Relaxed structures: RuCuZn2

Films of RuCuZn2 were cut with (10-10) or (11-20) faces. Each has the bulk's composition, and bare surfaces. The in-plane lattice was held at the bulk's, and all atoms relaxed.

The (10-10) surface of RuCuZn2 (R-3m), 7.7 Å film, relaxed in r2SCAN:
40
Lattice="25.1266 0 0 0 2.6889 0 0 0 19.9554" pbc="T T F"
Zn 2.326 1.344 6.495
Zn 23.414 0 6.649
Ru 8.728 1.344 6.669
Zn 14.795 1.344 6.664
Cu 21.393 1.344 6.993
Zn 10.836 0 7.192
Cu 4.281 0 7.328
Ru 16.804 0 7.596
Ru 0.119 1.344 7.836
Zn 6.338 1.344 7.766
Zn 18.978 1.344 7.781
Cu 12.647 1.344 8.249
Ru 8.44 0 8.737
Zn 2.167 0 8.776
Cu 20.798 0 8.943
Zn 14.645 0 8.966
Zn 22.971 1.344 9.279
Cu 4.243 1.344 9.49
Zn 10.476 1.344 9.708
Ru 16.838 1.344 9.806
Ru 25.04 0 10.15
Zn 6.275 0 10.247
Cu 12.509 0 10.466
Zn 18.906 0 10.677
Zn 2.107 1.344 10.989
Cu 21.079 1.344 11.012
Ru 8.311 1.344 11.218
Zn 14.584 1.344 11.18
Cu 4.104 0 11.706
Ru 16.632 0 12.119
Zn 10.413 0 12.19
Zn 22.9 0 12.174
Ru 25.073 1.344 12.359
Cu 12.47 1.344 12.627
Zn 5.915 1.344 12.763
Cu 20.485 0 12.962
Zn 1.956 0 13.292
Ru 8.023 0 13.286
Zn 18.463 1.344 13.306
Zn 14.425 0 13.46

The (10-10) surface of RuCuZn2 (R-3m), 7.7 Å film, relaxed in PBEsol:
40
Lattice="25.0336 0 0 0 2.6766 0 0 0 19.9554" pbc="T T F"
Zn 2.297 1.338 6.504
Zn 23.317 0 6.697
Ru 8.674 1.338 6.686
Zn 14.721 1.338 6.662
Cu 21.294 1.338 7.002
Zn 10.781 0 7.202
Cu 4.253 0 7.335
Ru 16.729 0 7.588
Zn 6.302 1.338 7.777
Zn 18.892 1.338 7.825
Ru 0.114 1.338 7.873
Cu 12.595 1.338 8.242
Zn 2.164 0 8.782
Ru 8.402 0 8.751
Cu 20.723 0 8.949
Zn 14.583 0 8.963
Zn 22.885 1.338 9.296
Cu 4.228 1.338 9.497
Zn 10.442 1.338 9.699
Ru 16.766 1.338 9.796
Ru 24.957 0 10.159
Zn 6.247 0 10.256
Cu 12.462 0 10.458
Zn 18.837 0 10.659
Zn 2.106 1.338 10.992
Cu 21 1.338 11.007
Ru 8.287 1.338 11.204
Zn 14.525 1.338 11.173
Cu 4.094 0 11.713
Ru 16.575 0 12.083
Zn 22.831 0 12.13
Zn 10.387 0 12.178
Ru 24.994 1.338 12.367
Cu 12.436 1.338 12.62
Zn 5.908 1.338 12.754
Cu 20.429 0 12.953
Zn 1.968 0 13.294
Ru 8.015 0 13.27
Zn 18.405 1.338 13.258
Zn 14.392 0 13.451

The (11-20) surface of RuCuZn2 (R-3m), 13.4 Å film, relaxed in r2SCAN:
40
Lattice="8.5182 -0.0013 0 -0.8481 4.5794 0 0 0 25.046" pbc="T T F"
Zn 1.957 1.173 6.467
Zn 5.712 3.406 6.467
Ru -0.425 2.29 6.645
Cu 4.259 0 6.785
Ru 0 0 7.678
Zn 6.128 1.123 7.766
Cu 3.835 2.289 7.822
Zn 1.541 3.456 7.766
Ru -0.424 2.29 9.142
Zn 1.943 1.122 9.163
Zn 5.727 3.456 9.164
Cu 4.259 0 9.277
Ru 0 0 10.504
Zn 6.153 1.156 10.502
Cu 3.835 2.289 10.489
Zn 1.517 3.422 10.502
Zn 1.963 1.149 11.838
Zn 5.707 3.429 11.838
Cu 4.259 -0.001 11.879
Ru -0.424 2.29 11.884
Ru 0 0 13.162
Zn 6.131 1.139 13.208
Cu 3.835 2.289 13.167
Zn 1.539 3.439 13.208
Zn 1.941 1.132 14.544
Ru -0.424 2.29 14.542
Zn 5.729 3.446 14.544
Cu 4.259 -0.001 14.557
Cu 3.835 2.289 15.769
Ru 0 0 15.904
Zn 6.151 1.166 15.882
Zn 1.519 3.411 15.882
Cu 4.26 -0.001 17.224
Zn 1.966 1.166 17.28
Zn 5.705 3.412 17.28
Ru -0.424 2.289 17.368
Cu 3.836 2.289 18.261
Ru 0.001 0 18.401
Zn 6.137 1.116 18.579
Zn 1.534 3.462 18.579

The (11-20) surface of RuCuZn2 (R-3m), 13.4 Å film, relaxed in PBEsol:
40
Lattice="8.4864 0.0001 0 -0.8442 4.5585 0 0 0 25.046" pbc="T T F"
Zn 1.949 1.161 6.491
Zn 5.693 3.398 6.491
Ru -0.422 2.279 6.674
Cu 4.243 0 6.803
Ru 0 0 7.719
Zn 6.104 1.122 7.789
Cu 3.821 2.279 7.846
Zn 1.538 3.437 7.789
Zn 1.94 1.117 9.179
Ru -0.422 2.279 9.163
Zn 5.702 3.442 9.179
Cu 4.243 0 9.288
Ru 0 0 10.516
Zn 6.126 1.15 10.51
Cu 3.821 2.279 10.501
Zn 1.516 3.408 10.51
Zn 1.957 1.144 11.844
Zn 5.686 3.415 11.844
Cu 4.243 0 11.88
Ru -0.422 2.279 11.878
Ru 0 0 13.168
Zn 6.108 1.136 13.202
Cu 3.821 2.279 13.166
Zn 1.534 3.423 13.202
Cu 4.243 0 14.545
Zn 1.939 1.129 14.535
Ru -0.422 2.279 14.53
Zn 5.704 3.429 14.536
Cu 3.821 2.279 15.758
Ru 0 0 15.882
Zn 6.124 1.163 15.867
Zn 1.519 3.396 15.867
Cu 4.243 0 17.2
Zn 1.96 1.158 17.257
Ru -0.422 2.279 17.327
Zn 5.682 3.401 17.257
Cu 3.821 2.279 18.243
Ru 0 0 18.372
Zn 6.115 1.118 18.555
Zn 1.527 3.44 18.555
